Monoclinic IrCo2PtSi4 from first principles

IrCo2PtSi4 was derived from IrCo2NiSi4 (Pm; itself made from NiSi by substitution) by replacing Ni by Pt.

The geometry is from PBEsol (VASP, 450 eV cutoff) under symmetry constraints. Values from the machine-learned potential MACE-MPA-0 follow a separate relaxation.

Computing times, on virtual CPUs of a shared Intel Xeon (Granite Rapids) server
Method | k-points | One run
PBEsol (VASP) | 7×11×6 | not given
r2SCAN (our DFT code) | 7×11×6 | 2.4 min on 2 CPUs
MACE-MPA-0 | n/a | under 1 s on 1 CPU
One run is the wall time to compute the 8-atom cell from scratch, at fixed geometry with those k-points, plus any analysis of its bands, orbitals and charges, which differs between methods.

The density of states is a broadened average over interpolated bands, and can be 20% or more from the value at the Fermi level itself. The properties listed below are for a state with no moment on Co.

{"space_group": "Pm (No. 6)", "abc_angstrom": [5.279, 3.277, 6.005], "angles": [90, 90.64, 90], "sites": [["Si", "1b", 0.7949, 0.5, 0.4342], ["Si", "1a", 0.2043, 0, 0.573], ["Si", "1b", 0.3379, 0.5, 0.071], ["Si", "1a", 0.6672, 0, 0.9212], ["Co", "1a", 0.5033, 0, 0.2983], ["Co", "1b", 0.4943, 0.5, 0.7016], ["Pt", "1a", 0.0016, 0, 0.2028], ["Ir", "1b", 0.9966, 0.5, 0.7979]]}

At 0 K, MACE-MPA-0 finds no imaginary vibration in a supercell of 32 atoms.

Formation energy (eV/atom): PBEsol gives −0.701, MACE-MPA-0 gives −0.622
Volume per atom (Å³): PBEsol gives 12.98, MACE-MPA-0 gives 13.33
Bulk modulus (GPa): MACE-MPA-0 gives 189
Density of states at E_F (states/eV per atom): PBEsol gives 0.29

It has no band gap in PBEsol, and the states at the Fermi level are mainly Co d and Ir d.